Crystal record: VFeCoZn (P-43m)

The starting structure is that of VMnCoGa (P-43m), with Mn replaced by Fe, and Ga replaced by Zn.

Method
VASP relaxed the atoms and the lattice in PBE, with PBE PAW potentials (V_pv, Fe_pv, Co, Zn), a 520 eV cutoff, Gaussian smearing of 0.1 eV and 5×5×5 k-points along the computed cell's own vectors. The spins are collinear and spin–orbit coupling is left out, so no moment has an orbital part. An atom's moment is the part within a sphere round it, so the atoms' moments needn't add up to the cell's. In a test, a search of spin orders like the one below ended with antiparallel spins for three in four known antiferromagnets, and with parallel ones for seven in eight ferromagnets.

Computing times, on virtual CPUs of a shared Intel Xeon server
Method | k-points | Work | Runs | Total CPU time
PBE (VASP) | 5×5×5 | 1 cell of 16 atoms, relaxed | 4 | 60 min
A total includes any relaxation, mostly from another method's geometry, and further runs for band edges, spin states, other properties or references, whose cells and meshes can differ.

The PBE formation energy is against the pure elements, each relaxed by the same method, and has no fitted corrections. In a test on known compounds, such values lay typically 0.05 eV per atom from measured enthalpies, and over 0.18 in one case of ten. It doesn't show whether the crystal is stable against other compounds.

Results
Property | Method and value
Net spin moment of the 16-atom cell | PBE gives 0.00 μB
Formation energy | PBE gives −0.140 eV/atom
Volume | PBE gives 11.63 Å³ per atom

In PBE the state given has no atom with a moment of 0.1 μB or more, and no gap or one of under 0.1 eV. Its spins started with sizes of 2.5 μB on V, 3 μB on Fe and 2.5 μB on Co. The crystal was first relaxed from a start with parallel spins, and two other patterns of signs were then tried at that geometry. The first state is the one given. The nearest other had antiparallel spins that don't cancel, with a net moment of 0.37 μB for this cell, and lay within 1 meV per atom of Co, Fe or V of it, above or below. So small a difference leaves the true order open. The relaxation kept the symmetry of the atoms and their starting spins. Any distortions of under 0.02 Å were then averaged out.

Structure
The crystal is cubic (P-43m). Its 16-atom cell in JSON:
{"lattice_angstrom": [[5.7091, 0.0, 0.0], [0.0, 5.7091, 0.0], [0.0, 0.0, 5.7091]], "species": ["V", "V", "V", "V", "Fe", "Fe", "Fe", "Fe", "Co", "Co", "Co", "Co", "Zn", "Zn", "Zn", "Zn"], "fractional": [[0.2547, 0.2547, 0.2547], [0.7453, 0.7453, 0.2547], [0.2547, 0.7453, 0.7453], [0.7453, 0.2547, 0.7453], [0.5, 0.5, 0.0], [0.5, 0.0, 0.5], [0.0, 0.5, 0.5], [0.5, 0.5, 0.5], [0.0, 0.0, 0.0], [0.5, 0.0, 0.0], [0.0, 0.5, 0.0], [0.0, 0.0, 0.5], [0.7521, 0.7521, 0.7521], [0.2479, 0.2479, 0.7521], [0.2479, 0.7521, 0.2479], [0.7521, 0.2479, 0.2479]]}

Spin moments in μB, in the same order of atoms:
PBE: 0.00 0.00 0.00 0.00 0.00 0.00 0.00 0.00 0.00 0.00 0.00 0.00 0.00 0.00 0.00 0.00